Crystal record: Er2Ni2In (P4/mbm)

The starting structure is Materials Project mp-1079954.

Method
VASP relaxed the atoms and the lattice in PBE, with PBE PAW potentials (Ni_pv, In_d, Er_3), a 520 eV cutoff, Gaussian smearing of 0.1 eV and 4×4×7 k-points along the computed cell's own vectors. The spins are collinear and spin–orbit coupling is left out, so no moment has an orbital part. An atom's moment is the part within a sphere round it, so the atoms' moments needn't add up to the cell's.

Computing times, on virtual CPUs of a shared Intel Xeon server
Method | k-points | Work | Runs | Total CPU time
PBE (VASP) | 4×4×7 | 1 cell of 10 atoms, relaxed | 6 | 11 h
A total includes any relaxation, mostly from another method's geometry, and further runs for band edges, spin states, other properties or references, whose cells and meshes can differ.

The 4f electrons of Er are frozen in the core, as in Er³⁺, so no computed moment includes theirs. By Hund's rules the free ion has 9 μB, from spin and orbit together, and a crystal's field can lower that. The PBE formation energy is against the pure elements, each relaxed by the same method, and has no fitted corrections. In a test on known compounds, such values lay typically 0.05 eV per atom from measured enthalpies, and over 0.18 in one case of ten. It doesn't show whether the crystal is stable against other compounds.

Structure
The crystal is tetragonal, P4/mbm (No. 127), with a = 7.338 Å, c = 3.612 Å. These and the sites are of the conventional cell, and the computed one has 10 atoms.

Element | Site | Position | Spin moment in PBE, without the 4f electrons of Er (μB)
Ni | 4g | 0.1201, 0.3799, 0 | 0.00
In | 2a | 0, 0, 0 | 0.00
Er | 4h | 0.3251, 0.1749, 1/2 | 0.00

Results
Property | Method and value
Net spin moment of the 10-atom cell, without the 4f electrons of Er | PBE gives 0.00 μB
Formation energy | PBE gives −0.530 eV/atom
Volume | PBE gives 19.45 Å³ per atom

In PBE the state given has no atom with a moment of 0.1 μB or more, and no gap or one of under 0.1 eV. Its spins started with sizes of 1.5 μB on Ni. The crystal was first relaxed from a start with parallel spins, and two other patterns of signs were then tried at that geometry. Both ended with much the same moments as the first. An order that wasn't tried may lie lower. The relaxation kept the symmetry of the atoms and their starting spins. Any distortions of under 0.02 Å were then averaged out.